Computed properties of IrGaGe (F-43m)

This crystal was derived from CoGaGe (F-43m) by replacing Co by Ir.

How was it computed?
We optimised the atoms and lattice with plane-wave r2SCAN in our DFT code, keeping the symmetry. We then ran all-electron PBEsol+SOC (Elk) on the result. For comparison we relaxed it with the hybrid HSE06 (our DFT code) and PBEsol (our DFT code).

Computing times, on virtual CPUs of a shared AMD EPYC server
Method | k-points | One run
r2SCAN (our DFT code) | 11×11×11 | 22 s on 1 CPU
r2SCAN (GPAW) | 11×11×11 | not given
PBEsol (our DFT code) | 11×11×11 | 14 s on 1 CPU
PBEsol+SOC (Elk) | 11×11×11 | not given
SCAN (GPAW) | 11×11×11 | not given
HSE06 (our DFT code) | 9×9×9 | 19 s on 4 CPUs
HISS (our DFT code) | 9×9×9 | 27 s on 4 CPUs
RPA@r2SCAN (VASP) | n/a | not given
One run is the wall time to compute the 3-atom cell from scratch, at fixed geometry with those k-points, plus any analysis of its bands, orbitals and charges, which differs between methods. The RPA's time for a cell covers about twenty starts of its program, on the primitive cell and several k-meshes, which count as one run.

The Fermi velocity is from interpolated bands, which at times puts it 10 to 20% too low. HSE06 tends to make a metal's bands too wide and its moments too large, so a GGA is often nearer to measurement. The density of states is a broadened average over interpolated bands, and can be 20% or more from the value at the Fermi level itself.

Where are the atoms?
data_IrGaGe
_symmetry_space_group_name_H-M 'F-43m'
_symmetry_Int_Tables_number 216
_cell_length_a 5.899
_cell_length_b 5.899
_cell_length_c 5.899
_cell_angle_alpha 90
_cell_angle_beta 90
_cell_angle_gamma 90
loop_
_atom_site_label
_atom_site_fract_x
_atom_site_fract_y
_atom_site_fract_z
Ir1 0 0 0
Ga1 0.25 0.25 0.25
Ge1 0.25 0.25 0.75

What is known of its stability?
At 0 K, r2SCAN finds no imaginary vibration at the zone centre. The RPA's numerical error is about 5 meV per atom in a crystal with a clear gap and 15 in one without, or at times three times that, so it doesn't resolve smaller differences. In RPA@r2SCAN (VASP), at the r2SCAN geometry, this crystal's formation energy from the elements is −0.244 eV/atom.

What does the calculation predict?
Property | r2SCAN | HSE06 | PBEsol | PBEsol+SOC
Formation energy (eV/atom) | −0.296 | −0.360 | −0.285 | n/a
Volume per atom (Å³) | 17.11 | 16.97 | 17.02 | n/a
Bulk modulus (GPa) | n/a | 153 | 149 | n/a
Density of states at E_F (states/eV per atom) | 0.55 | 0.48 | 0.56 | 0.56
Shear modulus (GPa) | n/a | n/a | 19 | n/a
Debye temperature from elasticity (K) | n/a | n/a | 173 | n/a
Highest phonon at Γ (cm⁻¹) | 173 | 179 | 177 | n/a
Mean Fermi velocity (10⁵ m/s) | 7.4 | 8.6 | 6.8 | 6.4

It has no band gap in r2SCAN. It has none in HSE06 or HISS either. The machine-learned potential SevenNet-l3i5 disagrees on the Debye temperature from elasticity, giving 118 K.